Relaxed structures: ZrO2

In ZrO2, a fraction x of the Zr atoms was replaced by W. Every composition used one cell of 12 atoms with 4 of these sites, and the atoms and the lattice relaxed.

Zr3WO8 (P1), relaxed in PBEsol (VASP):
12
Lattice="0.0454 5.0701 0.0593 5.1468 0.0458 0.0002 -0.0081 -0.9317 -5.207" pbc="T T T"
O 3.853 1.394 -5.072
O 0.845 -0.54 -4.351
W 4.948 2.944 -4.099
Zr 2.3 0.782 -3.683
O 3.501 4.102 -3.381
O 1.249 2.46 -2.677
O 3.926 1.832 -2.53
O 1.765 0.1 -1.775
Zr 2.829 3.403 -1.491
Zr 0.223 1.228 -1.073
O 4.365 4.588 -0.684
O 1.299 2.812 -0.07
